Relaxed structures: La3Ta2N6

Films of La3Ta2N6 with (101) faces were cut to different thicknesses. Each has the bulk's composition, and bare surfaces. The in-plane lattice was held at the bulk's, and all atoms relaxed.

La3Ta2N6 (I4/mmm), relaxed in r2SCAN:
{"group": "I4/mmm", "cell": {"a": 4.07, "c": 20.176}, "sites": [["La", "2a", 0, 0, 0], ["La", "4e", 0, 0, 0.1805], ["N", "4e", 0, 0, 0.3025], ["N", "8g", 0, 0.5, 0.086], ["Ta", "4e", 0, 0, 0.3988]]}

La3Ta2N6 (I4/mmm), relaxed in PBEsol:
{"group": "I4/mmm", "cell": {"a": 4.047, "c": 19.948}, "sites": [["La", "2a", 0, 0, 0], ["La", "4e", 0, 0, 0.18], ["N", "4e", 0, 0, 0.3021], ["N", "8g", 0, 0.5, 0.085], ["Ta", "4e", 0, 0, 0.3994]]}

The (101) surface of La3Ta2N6 (I4/mmm), 4.0 Å film, relaxed in r2SCAN:
11
Lattice="4.0705 0 0 -2.0353 10.2911 0 0 0 16.2926" pbc="T T F"
N 0 1.214 6.498
Ta 2.035 1.587 6.795
La 2.035 5.727 7.435
N 2.035 3.377 7.498
N 0 7.905 7.809
La 2.035 9.477 8.146
N 2.035 0.758 8.484
N 0 5.286 8.795
La 0 2.936 8.858
Ta 0 7.077 9.498
N 2.035 7.449 9.795

The (101) surface of La3Ta2N6 (I4/mmm), 4.0 Å film, relaxed in PBEsol:
11
Lattice="4.0475 0 0 -2.0237 10.1774 0 0 0 16.2926" pbc="T T F"
N 0 1.159 6.512
Ta 2.024 1.54 6.789
N 2.024 3.361 7.403
La 2.024 5.718 7.539
N 0 7.752 7.748
La 2.024 9.373 8.146
N 2.024 0.816 8.545
La 0 2.85 8.754
N 0 5.207 8.889
Ta 0 7.028 9.504
N 2.024 7.409 9.781

The (101) surface of La3Ta2N6 (I4/mmm), 7.9 Å film, relaxed in r2SCAN:
22
Lattice="4.0705 0 0 -2.0353 10.2911 0 0 0 20.2592" pbc="T T F"
N 0 1.282 6.371
Ta 2.035 1.69 6.675
N 2.035 3.459 7.369
La 2.035 5.856 7.633
N 0 7.507 7.733
La 2.035 9.566 8.154
N 2.035 0.751 8.332
La 0 2.831 8.954
N 0 5.193 9.505
Ta 0 7.199 9.664
N 2.035 7.324 9.842
N 0 0.525 10.417
Ta 2.035 0.651 10.595
N 2.035 2.657 10.755
La 2.035 5.018 11.305
N 0 7.098 11.927
La 2.035 8.575 12.105
N 2.035 0.343 12.527
La 0 1.994 12.627
N 0 4.391 12.89
Ta 0 6.16 13.585
N 2.035 6.568 13.888

The (101) surface of La3Ta2N6 (I4/mmm), 7.9 Å film, relaxed in PBEsol:
22
Lattice="4.0475 0 0 -2.0237 10.1774 0 0 0 20.2592" pbc="T T F"
N 0 1.263 6.396
Ta 2.024 1.666 6.696
N 2.024 3.423 7.421
La 2.024 5.796 7.696
N 0 7.467 7.761
La 2.024 9.443 8.138
N 2.024 0.707 8.341
La 0 2.793 8.969
N 0 5.14 9.507
Ta 0 7.145 9.698
N 2.024 7.269 9.879
N 0 0.494 10.38
Ta 2.024 0.618 10.562
N 2.024 2.623 10.752
La 2.024 4.97 11.291
N 0 7.056 11.918
La 2.024 8.497 12.121
N 2.024 0.296 12.498
La 0 1.967 12.563
N 0 4.34 12.838
Ta 0 6.097 13.564
N 2.024 6.5 13.863

The (101) surface of La3Ta2N6 (I4/mmm), 11.9 Å film, relaxed in r2SCAN:
33
Lattice="4.0705 0 0 -2.0353 10.2911 0 0 0 24.2259" pbc="T T F"
N 0 1.27 6.371
Ta 2.035 1.668 6.68
N 2.035 3.424 7.393
La 2.035 5.885 7.559
N 0 7.348 7.677
La 2.035 9.51 8.124
N 2.035 0.731 8.349
La 0 2.817 8.949
N 0 5.122 9.619
Ta 0 7.087 9.707
N 2.035 7.338 9.762
N 0 0.421 10.346
Ta 2.035 0.685 10.527
N 2.035 2.62 10.864
La 2.035 5.063 11.382
N 0 7.016 11.83
La 2.035 8.664 12.113
N 2.035 0.021 12.396
La 0 1.973 12.844
N 0 4.416 13.362
Ta 0 6.351 13.699
N 2.035 6.615 13.88
N 2.035 9.989 14.464
Ta 0 10.24 14.519
N 2.035 1.914 14.607
La 2.035 4.219 15.276
N 0 6.305 15.876
La 2.035 7.817 16.102
N 0 9.979 16.549
La 0 1.151 16.667
N 0 3.612 16.833
Ta 0 5.368 17.546
N 2.035 5.766 17.855

The (101) surface of La3Ta2N6 (I4/mmm), 11.9 Å film, relaxed in PBEsol:
33
Lattice="4.0475 0 0 -2.0237 10.1774 0 0 0 24.2259" pbc="T T F"
N 0 1.257 6.412
Ta 2.024 1.654 6.71
N 2.024 3.402 7.447
La 2.024 5.834 7.615
N 0 7.302 7.703
La 2.024 9.401 8.136
N 2.024 0.712 8.377
La 0 2.783 8.97
N 0 5.074 9.63
Ta 0 7.033 9.736
N 2.024 7.298 9.783
N 0 0.396 10.358
Ta 2.024 0.677 10.522
N 2.024 2.602 10.875
La 2.024 5.024 11.395
N 0 6.955 11.83
La 2.024 8.568 12.113
N 2.024 0.003 12.396
La 0 1.935 12.831
N 0 4.356 13.351
Ta 0 6.282 13.704
N 2.024 6.562 13.868
N 2.024 9.837 14.443
Ta 0 10.102 14.49
N 2.024 1.884 14.596
La 2.024 4.175 15.256
N 0 6.247 15.849
La 2.024 7.734 16.09
N 0 9.833 16.523
La 0 1.125 16.611
N 0 3.556 16.779
Ta 0 5.304 17.516
N 2.024 5.701 17.814
